Relaxed structures: MgRu2Ge2

Films of MgRu2Ge2 with (100) faces were cut to different thicknesses. Each has the bulk's composition, and bare surfaces. Indices refer to the conventional cell of the ordered crystal (I4/mmm). The in-plane lattice was held at the bulk's, and all atoms relaxed.

The (100) surface of MgRu2Ge2 (I4/mmm), 4.2 Å film, relaxed in r2SCAN:
10
Lattice="4.2148 0 0 0 9.5353 0 0 0 15.0975" pbc="T T F"
Ge 2.107 1.359 6.081
Ge 2.107 8.176 6.081
Ru 0 2.465 6.765
Ru 0 7.07 6.765
Mg 2.107 4.768 7.3
Mg 0 0 7.797
Ru 2.107 2.303 8.332
Ru 2.107 7.233 8.332
Ge 0 3.409 9.017
Ge 0 6.127 9.017

The (100) surface of MgRu2Ge2 (I4/mmm), 4.2 Å film, relaxed in PBEsol:
10
Lattice="4.1981 0 0 0 9.5231 0 0 0 15.0975" pbc="T T F"
Ge 2.099 1.347 6.075
Ge 2.099 8.176 6.075
Ru 0 2.468 6.775
Ru 0 7.055 6.775
Mg 2.099 4.762 7.233
Mg 0 0 7.865
Ru 2.099 2.293 8.323
Ru 2.099 7.23 8.323
Ge 0 3.414 9.023
Ge 0 6.109 9.023

The (100) surface of MgRu2Ge2 (I4/mmm), 6.3 Å film, relaxed in r2SCAN:
15
Lattice="4.2148 0 0 0 9.5353 0 0 0 17.1951" pbc="T T F"
Ge 2.107 1.294 6.381
Ge 2.107 8.241 6.381
Ru 0 2.415 6.538
Ru 0 7.121 6.538
Mg 2.107 4.768 6.784
Mg 0 0 8.598
Ru 2.107 2.316 8.598
Ge 0 3.538 8.598
Ge 0 5.997 8.598
Ru 2.107 7.219 8.598
Mg 2.107 4.768 10.411
Ru 0 2.415 10.657
Ru 0 7.121 10.657
Ge 2.107 1.294 10.814
Ge 2.107 8.241 10.814

The (100) surface of MgRu2Ge2 (I4/mmm), 6.3 Å film, relaxed in PBEsol:
15
Lattice="4.1981 0 0 0 9.5231 0 0 0 17.1951" pbc="T T F"
Ge 2.099 1.286 6.382
Ge 2.099 8.237 6.382
Ru 0 2.417 6.548
Ru 0 7.106 6.548
Mg 2.099 4.762 6.769
Mg 0 0 8.598
Ru 2.099 2.306 8.598
Ge 0 3.54 8.598
Ge 0 5.983 8.598
Ru 2.099 7.217 8.598
Mg 2.099 4.762 10.426
Ru 0 2.417 10.647
Ru 0 7.106 10.647
Ge 2.099 1.286 10.813
Ge 2.099 8.237 10.813

The (100) surface of MgRu2Ge2 (I4/mmm), 8.4 Å film, relaxed in r2SCAN:
20
Lattice="4.2148 0 0 0 9.5353 0 0 0 19.2926" pbc="T T F"
Ge 2.107 1.33 6.324
Ge 2.107 8.205 6.324
Ru 0 2.454 6.527
Ru 0 7.082 6.527
Mg 2.107 4.768 6.857
Mg 0 0 8.192
Ru 2.107 2.347 8.539
Ru 2.107 7.188 8.539
Ge 0 3.542 8.648
Ge 0 5.993 8.648
Ge 2.107 1.225 10.645
Ge 2.107 8.31 10.645
Ru 0 2.42 10.754
Ru 0 7.115 10.754
Mg 2.107 4.768 11.101
Mg 0 0 12.436
Ru 2.107 2.314 12.765
Ru 2.107 7.221 12.765
Ge 0 3.438 12.969
Ge 0 6.098 12.969

The (100) surface of MgRu2Ge2 (I4/mmm), 8.4 Å film, relaxed in PBEsol:
20
Lattice="4.1981 0 0 0 9.5231 0 0 0 19.2926" pbc="T T F"
Ge 2.099 1.32 6.326
Ge 2.099 8.204 6.326
Ru 0 2.461 6.546
Ru 0 7.062 6.546
Mg 2.099 4.762 6.833
Mg 0 0 8.265
Ru 2.099 2.343 8.538
Ru 2.099 7.18 8.538
Ge 0 3.545 8.661
Ge 0 5.978 8.661
Ge 2.099 1.216 10.632
Ge 2.099 8.307 10.632
Ru 0 2.419 10.754
Ru 0 7.104 10.754
Mg 2.099 4.762 11.027
Mg 0 0 12.459
Ru 2.099 2.3 12.746
Ru 2.099 7.223 12.746
Ge 0 3.442 12.967
Ge 0 6.081 12.967
